Crystal record: TiSn3S5Se3 (R3m)

TiSn3S5Se3 was built from ZrSn3S5Se3 (R3m; itself made from SnS2 by substitution) by replacing Zr by Ti.

How was it computed?
HSE06: hybrid DFT (our DFT code), gave the structure
r2SCAN: meta-GGA DFT (our DFT code), relaxed for itself
MACE-MPA-0: machine-learned potential, relaxed for itself

Computing times, on virtual CPUs of a shared AMD EPYC server
Method | k-points | One run
HSE06 (our DFT code) | 4×4×4 | 1.7 min on 4 CPUs
HSE06 (VASP) | 2×2×2 | not given
r2SCAN (our DFT code) | 4×4×4 | 65 s on 1 CPU
mBJ (VASP) | 4×4×4 | not given
TASK (VASP) | 4×4×4 | not given
HSE12s (VASP) | 2×2×2 | not given
MACE-MPA-0 | n/a | under 1 s on 1 CPU
One run is the wall time to compute the 12-atom cell from scratch, at fixed geometry with those k-points, plus any analysis of its bands, orbitals and charges, which differs between methods. Semilocal runs correct the energies, forces and stresses of HSE06 (VASP) for a coarse k-mesh, and a single run's time leaves them out.

The formation energy's elemental references include the S8 molecule.

What does the calculation predict?
Property | Method and value
Band gap (eV) | HSE06 gives 1.02, r2SCAN gives 0.50
Formation energy (eV/atom) | HSE06 gives −0.602, r2SCAN gives −0.663, MACE-MPA-0 gives −0.556
Volume per atom (Å³) | HSE06 gives 24.06, r2SCAN gives 24.18, MACE-MPA-0 gives 24.18
Bulk modulus (GPa) | MACE-MPA-0 gives 32

In HSE06 the gap is direct; the valence edge is mainly Se p; the conduction edge is mainly Sn s, S p and Ti d. PBEsol in our DFT code disagrees on the band gap, giving 0.17 eV.

What is known of its stability?
At 0 K, PBEsol in our DFT code finds it unstable, with imaginary vibration at the zone centre (down to 34i cm⁻¹).

Where are the atoms?
data_TiSn3S5Se3
_symmetry_space_group_name_H-M 'R3m'
_symmetry_Int_Tables_number 160
_cell_length_a 7.477
_cell_length_b 7.477
_cell_length_c 17.885
_cell_angle_alpha 90
_cell_angle_beta 90
_cell_angle_gamma 120
loop_
_atom_site_label
_atom_site_fract_x
_atom_site_fract_y
_atom_site_fract_z
S1 0 0 0.6215
S2 0.3128 0.1564 0.2955
S3 0 0 0.1321
Se1 0.0024 0.5012 0.1214
Ti1 0 0 0.3679
Sn1 0.1664 0.3328 0.2093